Crystal record: Hf2VSnSe8 (P-3m1)

The starting structure is that of HfSe2 (P-3m1), with 1/4 of the Hf replaced by Sn and 1/4 of the Hf replaced by V in one ordered arrangement.

PBE+D3(BJ): plane-wave DFT (VASP), gave the structure

Computing times, on virtual CPUs of a shared server
Method | k-points | One run
PBE+D3(BJ) (VASP) | 10×10×1 | 6.2 min on 8 CPUs
One run is the wall time to compute the 12-atom cell from scratch, at fixed geometry with those k-points, plus any analysis of its bands, orbitals and charges, which differs between methods.

A machine-learned potential finds that this structure, once disturbed, distorts and gains at least 7 meV per atom. The density of states is a broadened average over interpolated bands, and can be 20% or more from the value at the Fermi level itself. The spins were started parallel, and another order may lie lower.

The crystal is trigonal (P-3m1). Its primitive cell in extended XYZ format, in Å:
12
Lattice="1.8402 3.1873 0 1.8402 -3.1873 0 0 0 -23.8188" pbc="T T T"
V 0 0 -11.909
Se 1.84 1.062 -4.542
Se 1.84 -1.062 -1.645
Se 1.84 1.062 -10.501
Se 1.84 -1.062 -7.743
Se 1.84 1.062 -16.076
Se 1.84 -1.062 -13.318
Se 1.84 1.062 -22.174
Se 1.84 -1.062 -19.277
Sn 0 0 0
Hf 0 0 -6.141
Hf 0 0 -17.678

Property | PBE+D3(BJ)
Formation energy (eV/atom) | −0.885
Spin moment per atom (μB) | 0.09
Volume per atom (Å³) | 23.28
Density of states within 0.4 eV of E_F (states/eV per atom) | 0.31

It has no band gap in PBE+D3(BJ), and the states at the Fermi level are mainly V d and Se p.